Relaxed structures: WSnO4

Biaxial strain was applied to WSnO4 in the (010) plane. Positive strain is tensile. The atoms and the rest of the lattice relaxed, so that the only stress is the imposed one.

WSnO4 (Pnna), relaxed in r2SCAN (VASP):
{"group": "Pnna", "cell": {"a": 5.615, "b": 11.763, "c": 5.013}, "sites": [["O", "8e", 0.0962, 0.6044, 0.8999], ["O", "8e", 0.1322, 0.2034, 0.0003], ["Sn", "4c", 0.25, 0, 0.2844], ["W", "4d", 0.1562, 0.75, 0.75]]}

WSnO4 (Pnna), -2.4% biaxial strain in the (010) plane, relaxed in r2SCAN (VASP):
{"group": "Pnna", "cell": {"a": 5.481, "b": 11.92, "c": 4.892}, "sites": [["O", "8e", 0.0923, 0.6057, 0.9085], ["O", "8e", 0.1406, 0.2007, 0.004], ["Sn", "4c", 0.25, 0, 0.2746], ["W", "4d", 0.1397, 0.75, 0.75]]}

WSnO4 (Pnna), -2.4% biaxial strain in the (010) plane, relaxed in PBEsol (VASP):
{"group": "Pnna", "cell": {"a": 5.445, "b": 11.9, "c": 4.861}, "sites": [["O", "8e", 0.0887, 0.6055, 0.9108], ["O", "8e", 0.147, 0.1992, 0.0053], ["Sn", "4c", 0.25, 0, 0.2693], ["W", "4d", 0.1281, 0.75, 0.75]]}

WSnO4 (Pnna), -1.2% biaxial strain in the (010) plane, relaxed in r2SCAN (VASP):
{"group": "Pnna", "cell": {"a": 5.548, "b": 11.84, "c": 4.952}, "sites": [["O", "8e", 0.0945, 0.605, 0.904], ["O", "8e", 0.1358, 0.2022, 0.0021], ["Sn", "4c", 0.25, 0, 0.2795], ["W", "4d", 0.1483, 0.75, 0.75]]}

WSnO4 (Pnna), -1.2% biaxial strain in the (010) plane, relaxed in PBEsol (VASP):
{"group": "Pnna", "cell": {"a": 5.512, "b": 11.825, "c": 4.921}, "sites": [["O", "8e", 0.0916, 0.6046, 0.9054], ["O", "8e", 0.1409, 0.2012, 0.0039], ["Sn", "4c", 0.25, 0, 0.2741], ["W", "4d", 0.1381, 0.75, 0.75]]}

WSnO4 (Pnna), +1.2% biaxial strain in the (010) plane, relaxed in r2SCAN (VASP):
{"group": "Pnna", "cell": {"a": 5.683, "b": 11.683, "c": 5.072}, "sites": [["O", "8e", 0.0972, 0.604, 0.8966], ["O", "8e", 0.1297, 0.2042, 0.9983], ["Sn", "4c", 0.25, 0, 0.2889], ["W", "4d", 0.1629, 0.75, 0.75]]}

WSnO4 (Pnna), +1.2% biaxial strain in the (010) plane, relaxed in PBEsol (VASP):
{"group": "Pnna", "cell": {"a": 5.646, "b": 11.665, "c": 5.041}, "sites": [["O", "8e", 0.0948, 0.6034, 0.8971], ["O", "8e", 0.1325, 0.2038, 0.0003], ["Sn", "4c", 0.25, 0, 0.2837], ["W", "4d", 0.1554, 0.75, 0.75]]}

WSnO4 (Pnna), +2.4% biaxial strain in the (010) plane, relaxed in r2SCAN (VASP):
{"group": "Pnna", "cell": {"a": 5.75, "b": 11.605, "c": 5.132}, "sites": [["O", "8e", 0.098, 0.6036, 0.8936], ["O", "8e", 0.128, 0.2047, 0.9962], ["Sn", "4c", 0.25, 0, 0.2936], ["W", "4d", 0.1686, 0.75, 0.75]]}

WSnO4 (Pnna), +2.4% biaxial strain in the (010) plane, relaxed in PBEsol (VASP):
{"group": "Pnna", "cell": {"a": 5.713, "b": 11.583, "c": 5.1}, "sites": [["O", "8e", 0.0957, 0.603, 0.8938], ["O", "8e", 0.13, 0.2045, 0.9982], ["Sn", "4c", 0.25, 0, 0.2885], ["W", "4d", 0.1622, 0.75, 0.75]]}

WSnO4 (Pnna), +2.4% biaxial strain in the (010) plane, other dimensions held, relaxed in r2SCAN (VASP):
{"group": "Pnna", "cell": {"a": 5.75, "b": 11.762, "c": 5.132}, "sites": [["O", "8e", 0.0972, 0.6045, 0.893], ["O", "8e", 0.1313, 0.2059, 0.9967], ["Sn", "4c", 0.25, 0, 0.2972], ["W", "4d", 0.1653, 0.75, 0.75]]}

WSnO4 (Pnna), +2.4% biaxial strain in the (010) plane, other dimensions held, relaxed in PBEsol (VASP):
{"group": "Pnna", "cell": {"a": 5.713, "b": 11.746, "c": 5.1}, "sites": [["O", "8e", 0.0945, 0.6039, 0.8932], ["O", "8e", 0.1341, 0.2057, 0.9987], ["Sn", "4c", 0.25, 0, 0.2924], ["W", "4d", 0.158, 0.75, 0.75]]}
